Relaxed structures: CuGaCd

Biaxial strain was applied to CuGaCd in the (001) plane. Positive strain is tensile. Indices refer to the conventional cell of the ordered crystal (Pmmm). On the tetragonal axes of the simpler crystal in which Cd and Ga aren't told apart, (001) is of the type {100}. The atoms and the rest of the lattice relaxed, so that the only stress is the imposed one.

CuGaCd (Pmmm), unstable to distortion according to a learned potential, relaxed in PBEsol (Quantum ESPRESSO) (doubtful):
{"group": "Pmmm", "cell": {"a": 2.773, "b": 4.121, "c": 4.604}, "sites": [["Cd", "1d", 0.5, 0, 0.5], ["Cu", "1a", 0, 0, 0], ["Ga", "1f", 0.5, 0.5, 0]]}

CuGaCd (Pmmm), unstable to distortion according to a learned potential, relaxed in LDA (VASP):
{"group": "Pmmm", "cell": {"a": 2.752, "b": 4.083, "c": 4.563}, "sites": [["Cd", "1d", 0.5, 0, 0.5], ["Cu", "1a", 0, 0, 0], ["Ga", "1f", 0.5, 0.5, 0]]}

CuGaCd (Pmmm), -0.75% biaxial strain in the (001) plane, relaxed in PBEsol (Quantum ESPRESSO) (doubtful):
{"group": "Pmmm", "cell": {"a": 2.753, "b": 4.09, "c": 4.633}, "sites": [["Cd", "1d", 0.5, 0, 0.5], ["Cu", "1a", 0, 0, 0], ["Ga", "1f", 0.5, 0.5, 0]]}

CuGaCd (Pmmm), -1.5% biaxial strain in the (001) plane, relaxed in PBEsol (Quantum ESPRESSO) (doubtful):
{"group": "Pmmm", "cell": {"a": 2.732, "b": 4.059, "c": 4.651}, "sites": [["Cd", "1d", 0.5, 0, 0.5], ["Cu", "1a", 0, 0, 0], ["Ga", "1f", 0.5, 0.5, 0]]}

CuGaCd (Pmmm), -2.25% biaxial strain in the (001) plane, relaxed in PBEsol (Quantum ESPRESSO) (doubtful):
{"group": "Pmmm", "cell": {"a": 2.711, "b": 4.028, "c": 4.67}, "sites": [["Cd", "1d", 0.5, 0, 0.5], ["Cu", "1a", 0, 0, 0], ["Ga", "1f", 0.5, 0.5, 0]]}

CuGaCd (Pmmm), -2.25% biaxial strain in the (001) plane, relaxed in LDA (VASP):
{"group": "Pmmm", "cell": {"a": 2.69, "b": 3.991, "c": 4.625}, "sites": [["Cd", "1d", 0.5, 0, 0.5], ["Cu", "1a", 0, 0, 0], ["Ga", "1f", 0.5, 0.5, 0]]}

CuGaCd (Pmmm), -2.25% biaxial strain in the (001) plane, other dimensions held, relaxed in PBEsol (Quantum ESPRESSO) (doubtful):
{"group": "Pmmm", "cell": {"a": 2.711, "b": 4.028, "c": 4.604}, "sites": [["Cd", "1d", 0.5, 0, 0.5], ["Cu", "1a", 0, 0, 0], ["Ga", "1f", 0.5, 0.5, 0]]}
